Tetragonal CdSbInS4 from first principles

This crystal was derived from CdBiGaS4 (I-4; itself made from MnGa2S4 by substitution) by replacing Bi by Sb, then replacing Ga by In.

How was it computed?
We optimised the atoms and lattice with plane-wave PBEsol in VASP, keeping the symmetry. We then ran the hybrid HSE06@PBE (GPAW) on the result. For comparison we relaxed it with the machine-learned potential PET-OMAD-S.

Computing times, on virtual CPUs of a shared server
Method | k-points | One run
PBEsol (VASP) | 5×5×5 | not given
mBJ (VASP) | 5×5×5 | not given
HSE06@PBE (GPAW) | 3×3×3 | 2.6 min on 2 CPUs
PET-OMAD-S | n/a | under 1 s on 1 CPU
One run is the wall time to compute the 7-atom cell from scratch, at fixed geometry with those k-points, plus any analysis of its bands, orbitals and charges, which differs between methods.

A machine-learned potential finds that this structure, once disturbed, distorts and gains at least 37 meV per atom. The HSE06@PBE k-mesh misses a band edge, which was reached by a step of 0.19 eV along the PBEsol bands. The formation energy's elemental references include the S8 molecule.

Where are the atoms?
The crystal is tetragonal (I-4). Its primitive cell in POSCAR format:
CdSbInS4
1.0
-2.8122 -2.8122 5.8108
2.8122 2.8122 5.8108
-2.8122 2.8122 -5.8108
S In Cd Sb
4 1 1 1
Direct
0.332 0.3423 0.4335
0.6577 0.0912 0.9897
0.1015 0.668 0.0103
0.9088 0.8985 0.5665
0.25 0.75 0.5
0.75 0.25 0.5
0.5 0.5 0

What does the calculation predict?
Method | Band gap (eV) | Formation energy (eV/atom) | Volume per atom (Å³) | Harmonic-mean electron mass (m_e)
PBEsol | 0.83 | −0.327 | 26.26 | 0.593
HSE06@PBE | 1.37 | n/a | n/a | n/a
PET-OMAD-S | n/a | −0.330 | 26.37 | n/a

In PBEsol the gap is indirect; the valence edge is mainly S p; the conduction edge is mainly Sb p and S p.

What is known of its stability?
At 0 K, PET-OMAD-S finds it unstable against strain.